Relaxed structures: FeSe2

In FeSe2, every Se atom was replaced by S or Te. Each began in the structure of FeSe2, and the atoms and the lattice relaxed within its symmetry.

FeS2 (Pnnm), held on the lattice of FeSe2, relaxed in PBEsol (VASP):
{"group": "Pnnm", "cell": {"a": 4.726, "b": 5.694, "c": 3.549}, "sites": [["Fe", "2a", 0, 0, 0], ["S", "4g", 0.2163, 0.3729, 0]]}
